Trigonal Sn3Si4C2Ge5 from first principles

The starting structure is that of SiGe (F-43m), with 2/7 of the Ge replaced by C and 3/7 of the Si replaced by Sn in one ordered arrangement.

VASP relaxed the cell in r2SCAN, with PBE PAW potentials (C, Si, Ge_d, Sn_d), a 520 eV cutoff, Gaussian smearing of 0.1 eV. A copy was also relaxed with the machine-learned potential PET-OMAD-S.

Computing times, on virtual CPUs of a shared Intel Xeon server
Method | k-points | One run
r2SCAN (VASP) | 9×9×9 | 7.8 min on 16 CPUs
TASK (VASP) | 9×9×9 | 20 min on 16 CPUs
rSCAN (VASP) | 9×9×9 | 12 min on 6 CPUs
PET-OMAD-S | n/a | under 1 s on 1 CPU
One run is the wall time to compute the 14-atom cell from scratch, at fixed geometry with those k-points, plus any analysis of its bands, orbitals and charges, which differs between methods.

A machine-learned potential finds that this structure, once disturbed, distorts and gains at least 13 meV per atom. The formation energy's elemental references include diamond-cubic C. The density of states is a broadened average over interpolated bands, and can be 20% or more from the value at the Fermi level itself.

Property | r2SCAN | PET-OMAD-S
Formation energy (eV/atom) | 0.402 | 0.377
Volume per atom (Å³) | 20.85 | 20.51
Bulk modulus (GPa) | n/a | 76
Density of states within 0.4 eV of E_F (states/eV per atom) | 0.15 | n/a

It has no band gap in r2SCAN.

At 0 K, PET-OMAD-S finds it unstable, with imaginary vibration in a supercell of 56 atoms (down to 78i cm⁻¹). In r2SCAN it is unstable against its elements.

data_Sn3Si4C2Ge5
_symmetry_space_group_name_H-M 'R3m'
_symmetry_Int_Tables_number 160
_cell_length_a 3.873
_cell_length_b 3.873
_cell_length_c 67.41
_cell_angle_alpha 90
_cell_angle_beta 90
_cell_angle_gamma 120
loop_
_atom_site_label
_atom_site_fract_x
_atom_site_fract_y
_atom_site_fract_z
C1 0 0 0.3948
C2 0 0 0.5349
Si1 0 0 0.0002
Si2 0 0 0.1467
Si3 0 0 0.8609
Si4 0 0 0.563
Ge1 0 0 0.6789
Ge2 0 0 0.1115
Ge3 0 0 0.8254
Ge4 0 0 0.2419
Ge5 0 0 0.965
Sn1 0 0 0.7185
Sn2 0 0 0.4275
Sn3 0 0 0.2807